Relaxed structures: ZnS

A uniaxial stress strained ZnS along [1-100]. Positive strain is tensile. The atoms and the rest of the lattice relaxed, so that the only stress is the imposed one.

ZnS (P63mc), -1% uniaxial strain along [1-100], relaxed in PBEsol (GPAW):
{"group": "Cmc2_1", "cell": {"a": 3.802, "b": 6.491, "c": 30.997}, "sites": [["S", "4a", 0, 0.0036, 0.6252], ["S", "4a", 0, 0.0045, 0.4251], ["S", "4a", 0, 0.3316, 0.8251], ["S", "4a", 0, 0.3324, 0.2252], ["S", "4a", 0, 0.3408, 0.525], ["Zn", "4a", 0, 0.003, 0.7], ["Zn", "4a", 0, 0.0054, 0.4998], ["Zn", "4a", 0, 0.3309, 0.8999], ["Zn", "4a", 0, 0.333, 0.2999], ["Zn", "4a", 0, 0.3389, 0.5999]]}

ZnS (P63mc), -2% uniaxial strain along [1-100], relaxed in PBEsol (GPAW):
{"group": "Cmc2_1", "cell": {"a": 3.818, "b": 6.425, "c": 31.056}, "sites": [["S", "4a", 0, 0.0059, 0.6253], ["S", "4a", 0, 0.0079, 0.4252], ["S", "4a", 0, 0.3301, 0.8252], ["S", "4a", 0, 0.3321, 0.2253], ["S", "4a", 0, 0.3469, 0.5251], ["Zn", "4a", 0, 0.0053, 0.6999], ["Zn", "4a", 0, 0.0094, 0.4997], ["Zn", "4a", 0, 0.3296, 0.8998], ["Zn", "4a", 0, 0.3325, 0.2998], ["Zn", "4a", 0, 0.3433, 0.5998]]}

ZnS (P63mc), -3% uniaxial strain along [1-100], relaxed in PBEsol (GPAW):
{"group": "Cmc2_1", "cell": {"a": 3.837, "b": 6.36, "c": 31.103}, "sites": [["S", "4a", 0, 0.0141, 0.6254], ["S", "4a", 0, 0.0164, 0.4252], ["S", "4a", 0, 0.3272, 0.8253], ["S", "4a", 0, 0.329, 0.2253], ["S", "4a", 0, 0.36, 0.5252], ["Zn", "4a", 0, 0.0107, 0.6998], ["Zn", "4a", 0, 0.0203, 0.4996], ["Zn", "4a", 0, 0.3233, 0.8997], ["Zn", "4a", 0, 0.333, 0.2998], ["Zn", "4a", 0, 0.3538, 0.5997]]}

ZnS (P63mc), -3% uniaxial strain along [1-100], other dimensions held, relaxed in PBEsol (GPAW):
{"group": "Cmc2_1", "cell": {"a": 3.785, "b": 6.36, "c": 30.937}, "sites": [["S", "4a", 0, 0.0092, 0.6254], ["S", "4a", 0, 0.0109, 0.4253], ["S", "4a", 0, 0.3292, 0.8253], ["S", "4a", 0, 0.3307, 0.2254], ["S", "4a", 0, 0.3512, 0.5252], ["Zn", "4a", 0, 0.0073, 0.6998], ["Zn", "4a", 0, 0.0133, 0.4996], ["Zn", "4a", 0, 0.327, 0.8997], ["Zn", "4a", 0, 0.3329, 0.2997], ["Zn", "4a", 0, 0.347, 0.5997]]}
